Relaxed structures: Zr4Al3

One point defect at a time was put into Zr4Al3: Zr-on-Al antisite; Zr vacancy (8-fold site); Al-on-Zr antisite (8-fold site). The perfect cell has 28 atoms. Its lattice was held, and the atoms relaxed.

Zr4Al3 (Cmmm), relaxed in PBE (VASP):
{"group": "Cmmm", "cell": {"a": 5.447, "b": 9.435, "c": 5.397}, "sites": [["Al", "2b", 0, 0.5, 0], ["Al", "4e", 0.25, 0.25, 0], ["Zr", "4j", 0, 0.3332, 0.5], ["Zr", "4k", 0, 0, 0.2595]]}

A neutral Zr-on-Al antisite in Zr4Al3 (Cmmm), 28-atom cell, relaxed in PBE (VASP):
{"group": "C2/m", "cell": {"a": 10.894, "b": 10.794, "c": 10.894, "beta": 120.0}, "sites": [["Al", "2a", 0, 0, 0], ["Al", "2b", 0, 0.5, 0], ["Al", "2d", 0, 0.5, 0.5], ["Al", "4i", 0.2457, 0.5, 0.4994], ["Al", "4i", 0.2463, 0.5, 0.2454], ["Al", "4i", 0.2489, 0.5, 0.7514], ["Al", "4i", 0.2493, 0.5, 0.9984], ["Zr", "2c", 0, 0, 0.5], ["Zr", "8j", 0.0011, 0.3705, 0.751], ["Zr", "8j", 0.0012, 0.1308, 0.2454], ["Zr", "8j", 0.1651, 0.2493, 0.0814], ["Zr", "8j", 0.1669, 0.2508, 0.5849]]}

A neutral Zr vacancy (8-fold site) in Zr4Al3 (Cmmm), 28-atom cell, relaxed in PBE (VASP):
{"group": "Fmm2", "cell": {"a": 10.894, "b": 18.87, "c": 10.794}, "sites": [["Al", "8c", 0, 0.2492, 0.4996], ["Al", "8d", 0.2422, 0, 0.4988], ["Al", "16e", 0.1225, 0.1232, 0.4973], ["Al", "16e", 0.1273, 0.126, 0.0027], ["Zr", "4a", 0, 0, 0.33], ["Zr", "4a", 0, 0, 0.6326], ["Zr", "4a", 0, 0, 0.9081], ["Zr", "8b", 0.25, 0.25, 0.1279], ["Zr", "8b", 0.25, 0.25, 0.3698], ["Zr", "8c", 0, 0.1655, 0.7518], ["Zr", "8c", 0, 0.1684, 0.2483], ["Zr", "16e", 0.2437, 0.0828, 0.7517]]}

A neutral Al-on-Zr antisite (8-fold site) in Zr4Al3 (Cmmm), 28-atom cell, relaxed in PBE (VASP):
{"group": "Fmm2", "cell": {"a": 10.894, "b": 18.87, "c": 10.794}, "sites": [["Al", "4a", 0, 0, 0.1356], ["Al", "8c", 0, 0.2497, 0.9989], ["Al", "8d", 0.2491, 0, 0.4988], ["Al", "16e", 0.1252, 0.1245, 0.501], ["Al", "16e", 0.1253, 0.1251, 0.9967], ["Zr", "4a", 0, 0, 0.3786], ["Zr", "4a", 0, 0, 0.6355], ["Zr", "4a", 0, 0, 0.8767], ["Zr", "8b", 0.25, 0.25, 0.1266], ["Zr", "8b", 0.25, 0.25, 0.3672], ["Zr", "8c", 0, 0.165, 0.2485], ["Zr", "8c", 0, 0.1666, 0.7502], ["Zr", "16e", 0.2477, 0.0825, 0.2506]]}
